Magnetic moments of HfV2GeSi (Pbcm)

The starting structure is that of Fe2HfSi2 (Pbcm), with Fe replaced by V, and the Si on one of its sites replaced by Ge.

VASP relaxed the atoms and the lattice in PBE, with PBE PAW potentials (Si, V_pv, Ge_d, Hf_pv), a 520 eV cutoff, Gaussian smearing of 0.1 eV and 4×4×5 k-points along the computed cell's own vectors. The spins are collinear and spin–orbit coupling is left out, so no moment has an orbital part. An atom's moment is the part within a sphere round it, so the atoms' moments needn't add up to the cell's.

Computing times, on virtual CPUs of a shared server
Method | k-points | Work | Runs | Total CPU time
PBE (VASP) | 4×4×5 | 1 cell of 20 atoms, relaxed | 4 | 5.8 h
A total includes any relaxation, mostly from another method's geometry, and further runs for band edges, spin states, other properties or references, whose cells and meshes can differ.

The PBE formation energy is against the pure elements, each relaxed by the same method, and has no fitted corrections. In a test on known compounds, such values lay typically 0.05 eV per atom from measured enthalpies, and over 0.18 in one case of ten. It doesn't show whether the crystal is stable against other compounds.

Property | Method and value
Net spin moment of the 20-atom cell | PBE gives 0.00 μB
Formation energy | PBE gives −0.472 eV/atom
Volume | PBE gives 15.37 Å³ per atom

In PBE the state given has no atom with a moment of 0.1 μB or more, and no gap or one of under 0.1 eV. Its spins started with sizes of 2.5 μB on V. The crystal was first relaxed from a start with parallel spins, and two other patterns of signs were then tried at that geometry. Both ended with much the same moments as the first. An order that wasn't tried may lie lower. The relaxation kept the symmetry of the atoms and their starting spins. Any distortions of under 0.02 Å were then averaged out.

The crystal is orthorhombic, Pbcm (No. 57), with a = 7.721 Å, b = 7.698 Å, c = 5.171 Å. These and the sites are of the conventional cell, and the computed one has 20 atoms.

Element | Site | Position | Spin moment in PBE (μB)
Si | 4c | 0.0236, 3/4, 0 | 0.00
V | 4d | 0.1078, 0.4985, 1/4 | 0.00
V | 4c | 0.6494, 1/4, 0 | 0.00
Ge | 4d | 0.4222, 0.4470, 1/4 | 0.00
Hf | 4d | 0.2638, 0.1227, 1/4 | 0.00